Computed properties of CaPdCu2 (R3m)

CaPdCu2 was modelled from BaNiCu2 (R3m) by replacing Ba by Ca, then replacing Ni by Pd.

How was it computed?
Our DFT code relaxed the cell in r2SCAN, with our DFT code's soft PAW datasets, plane waves to 500 eV, Gaussian smearing of 0.1 eV. That geometry also served for RPA@r2SCAN (VASP). A copy was also relaxed with the hybrid HSE06 (our DFT code) and PBEsol (our DFT code).

Computing times, on virtual CPUs of a shared AMD EPYC server
Method | k-points | One run
r2SCAN (our DFT code) | 11×11×11 | 82 s on 1 CPU
PBEsol (our DFT code) | 11×11×11 | 52 s on 1 CPU
r2SCAN+rVV10 (our DFT code) | 11×11×11 | 38 s on 1 CPU
HISS (our DFT code) | 9×9×9 | 60 s on 6 CPUs
HSE06 (our DFT code) | 9×9×9 | 49 s on 6 CPUs
RPA@r2SCAN (VASP) | n/a | not given
One run is the wall time to compute the 4-atom cell from scratch, at fixed geometry with those k-points, plus any analysis of its bands, orbitals and charges, which differs between methods. The RPA's time for a cell covers about twenty starts of its program, on the primitive cell and several k-meshes, which count as one run.

The RPA's numerical error is about 5 meV per atom in a crystal with a clear gap and 15 in one without, or at times three times that, so it doesn't resolve smaller differences. The Fermi velocity is from interpolated bands, which at times puts it 10 to 20% too low. HSE06 tends to make a metal's bands too wide and its moments too large, so a GGA is often nearer to measurement. The density of states is a broadened average over interpolated bands, and can be 20% or more from the value at the Fermi level itself.

Where are the atoms?
Trigonal, R3m (No. 160, hexagonal axes), with a = 4.231 Å, c = 14.446 Å
Pd 3a (0, 0, 0.2006)
Cu 3a (0, 0, 0.4923), 3a (0, 0, 0.8074)
Ca 3a (0, 0, 0.0023)

What is known of its stability?
At 0 K, r2SCAN finds no imaginary vibration at the zone centre.

What does the calculation predict?
Formation energy (eV/atom): r2SCAN gives −0.267, HSE06 gives −0.319, PBEsol gives −0.229, RPA@r2SCAN gives −0.242
Volume per atom (Å³): r2SCAN gives 18.66, HSE06 gives 19.22, PBEsol gives 18.23
Bulk modulus (GPa): PBEsol gives 61
Density of states at E_F (states/eV per atom): r2SCAN gives 0.35, HSE06 gives 0.31, PBEsol gives 0.37
Shear modulus (GPa): PBEsol gives 29
Debye temperature from elasticity (K): PBEsol gives 272
Highest phonon at Γ (cm⁻¹): r2SCAN gives 236, HSE06 gives 220, PBEsol gives 243
Mean Fermi velocity (10⁵ m/s): r2SCAN gives 7.4, HSE06 gives 8.7, PBEsol gives 7.0

It has no band gap in r2SCAN. It has none in HISS or HSE06 either.